Relaxed structures: K2TaNbO6

One point defect at a time was put into K2TaNbO6: O vacancy (next to 2 Ta); O vacancy (next to 1 Nb); O vacancy (next to 1 Ta). The perfect cell has 30 atoms. Its lattice was held, and the atoms relaxed.

K2TaNbO6 (P4mm), relaxed in PBE (VASP):
{"group": "P4mm", "cell": {"a": 4.011, "c": 8.22}, "sites": [["K", "1b", 0.5, 0.5, 0.2479], ["K", "1b", 0.5, 0.5, 0.7502], ["Nb", "1a", 0, 0, 0.0068], ["O", "1a", 0, 0, 0.2351], ["O", "1a", 0, 0, 0.7354], ["O", "2c", 0, 0.5, 0.4875], ["O", "2c", 0, 0.5, 0.9892], ["Ta", "1a", 0, 0, 0.5058]]}

A neutral O vacancy (next to 2 Ta) in K2TaNbO6 (P4mm), 30-atom cell, spin-polarized, relaxed in PBE (VASP):
29
Lattice="-4.0114 -4.0114 0 0 0 -8.2202 8.0227 -4.0114 0" pbc="T T T"
K 2.006 -6.017 -6.302
K 6.013 -6.004 -6.285
K 2.01 -2.019 -6.285
O -3.962 -4.016 -6.166
O -0.049 -4.007 -6.166
O 4.011 -4.011 -6.187
O 4.162 -6.038 -4.165
O 2.013 -4.136 -4.17
Ta 0.14 -4.024 -4.152
Ta 4.011 -4.011 -4.165
Ta 7.883 -3.999 -4.152
O 6.009 -3.887 -4.17
O 0 -2.006 -4.171
O 3.86 -1.984 -4.165
O -3.959 -4.019 -2.177
O -0.053 -4.004 -2.177
O 4.011 -4.011 -2.143
K 2.006 -6.017 -2.017
K 6.015 -6.007 -2.029
K 2.008 -2.016 -2.029
O 4.017 -6.02 -0.053
O -2.006 -4.011 -0.053
O 1.988 -4.014 -0.052
Nb 4.011 -4.011 -0.055
O 6.034 -4.008 -0.052
O 0 -2.006 -0.05
O 4.006 -2.003 -0.053
Nb -4 -4.013 -0.032
Nb -0.012 -4.01 -0.032

A neutral O vacancy (next to 1 Nb) in K2TaNbO6 (P4mm), 30-atom cell, spin-polarized, relaxed in PBE (VASP):
{"group": "Cmm2", "cell": {"a": 5.673, "b": 17.019, "c": 8.22}, "sites": [["K", "2b", 0, 0.5, 0.242], ["K", "2b", 0, 0.5, 0.7484], ["K", "4e", 0, 0.1681, 0.2436], ["K", "4e", 0, 0.1703, 0.7489], ["Nb", "2a", 0, 0, 0.979], ["Nb", "4e", 0, 0.3328, 0.0037], ["O", "2a", 0, 0, 0.7405], ["O", "4c", 0.25, 0.25, 0.494], ["O", "4c", 0.25, 0.25, 0.9906], ["O", "4e", 0, 0.3322, 0.2415], ["O", "4e", 0, 0.3372, 0.7365], ["O", "8f", 0.2459, 0.0818, 0.0007], ["O", "8f", 0.2461, 0.0818, 0.4837], ["Ta", "2a", 0, 0, 0.507], ["Ta", "4e", 0, 0.333, 0.4986]]}

A neutral O vacancy (next to 1 Ta) in K2TaNbO6 (P4mm), 30-atom cell, spin-polarized, relaxed in PBE (VASP):
{"group": "Cmm2", "cell": {"a": 5.673, "b": 17.019, "c": 8.22}, "sites": [["K", "2b", 0, 0.5, 0.239], ["K", "2b", 0, 0.5, 0.7455], ["K", "4e", 0, 0.1681, 0.7439], ["K", "4e", 0, 0.1703, 0.2385], ["Nb", "2a", 0, 0, 0.0086], ["Nb", "4e", 0, 0.3328, 0.9835], ["O", "2a", 0, 0, 0.2471], ["O", "4c", 0.25, 0.25, 0.4936], ["O", "4c", 0.25, 0.25, 0.997], ["O", "4e", 0, 0.3322, 0.7461], ["O", "4e", 0, 0.3372, 0.2512], ["O", "8f", 0.2459, 0.0818, 0.9869], ["O", "8f", 0.2461, 0.0818, 0.5039], ["Ta", "2a", 0, 0, 0.4806], ["Ta", "4e", 0, 0.3331, 0.4886]]}
